Computed properties of Cs3GaF6 (I4/mmm)

Cs3GaF6 was derived from Cs3TlF6 (I4/mmm) by replacing Tl by Ga.

We optimised the atoms and lattice with plane-wave r2SCAN in VASP, keeping the symmetry. We then ran the hybrid HSE06 (VASP) on the result. For comparison we relaxed it with PBEsol (VASP).

Computing times, on virtual CPUs of a shared Intel Xeon server
Method | k-points | One run
r2SCAN (VASP) | 5×5×5 | not given
PBEsol (VASP) | 5×5×5 | not given
SCAN (GPAW) | 5×5×5 | 7.7 min on 2 CPUs
HSE06 (VASP) | 3×3×3 | not given
HSE06+BSE (VASP) | 4×4×4 | not given
One run is the wall time to compute the 10-atom cell from scratch, at fixed geometry with those k-points, plus any analysis of its bands, orbitals and charges, which differs between methods. The time of a method with +BSE in its name includes its semilocal bands and screening, but not the run whose gap it borrows.

A machine-learned potential finds that this structure, once disturbed, distorts and gains at least 56 meV per atom. Optical values are for the mean permittivity over polarisations, from direct transitions, broadened by 0.1 eV or more, and lack excitons, local fields and phonons. They have a k-mesh of their own (8×8×8), which can leave them a few per cent off. For HSE06 they come from the transitions of r2SCAN, all moved by the difference between the direct gaps, which can jump by a few tenths of an eV where that gap changes its k-point or its bands. The onset of absorption is not the band gap. In tests on known crystals, it was typically 23% too low in PBEsol and 8% too low in r2SCAN, but 9% too high with the hybrid HSE06. In tests on transparent crystals, the index at 589 nm was typically 11% too high in PBEsol and 6% too high in r2SCAN, and 3 or 4% off with the hybrid HSE06.

{"space_group": "I4/mmm (No. 139)", "abc_angstrom": [6.439, 6.439, 10.127], "angles": [90, 90, 90], "sites": [["F", "4e", 0, 0, 0.3028], ["F", "8j", 0.2085, 0.5, 0], ["Cs", "2a", 0, 0, 0], ["Cs", "4d", 0, 0.5, 0.25], ["Ga", "2b", 0, 0, 0.5]]}

Ga has 6 F at 1.88 to 2.00 Å.

Property | r2SCAN | HSE06 | PBEsol
Band gap (eV) | 6.41 | 7.62 | 5.50
Formation energy (eV/atom) | −2.995 | n/a | −2.762
Volume per atom (Å³) | 20.99 | n/a | 20.79
Onset of strong absorption (10 per μm), in eV | 7.82 | 8.98 | 7.04
Reflectance at 589 nm (%) | 4.4 | 3.8 | 5.2
Refractive index at 589 nm | 1.53 | 1.49 | 1.59

In r2SCAN the gap is indirect; the valence edge is mainly F p; the conduction edge is mainly Cs s, Ga s and F s. LDA in the program GPAW disagrees on the volume per atom, giving 19.26 Å³. Excitons were added by the Bethe-Salpeter equation (HSE06+BSE, in VASP), on PBEsol bands moved rigidly to the gap of HSE06. In tests, such excitons' binding energies lay up to 35% above those of published calculations. The ions are held still. In a polar crystal their screening weakens the real binding, at times severalfold if it is well under 1 eV. The equation's k-mesh and limited bands can put its refractive index 5% off, or 10% near the absorption edge. HSE06's gap is often 1 to 3 eV too narrow in a wide-gap crystal, and about 1 eV in a thin film, which puts the excitons too low by as much, and an index up to 15% too high. In HSE06+BSE, the lowest direct exciton's binding energy is 1.40 eV, the onset of strong absorption is 6.52 eV and the mean refractive index at 589 nm is 1.57. The binding energy counts from the smallest direct gap, and that exciton is dark or weak.

A sample of this composition has been made, with a cell that fits Fddd (Morrison et al., 2023).

At 0 K, the machine-learned potential SevenNet-l3i5+D3(BJ) finds it unstable, with imaginary vibration at the zone centre (down to 109i cm⁻¹).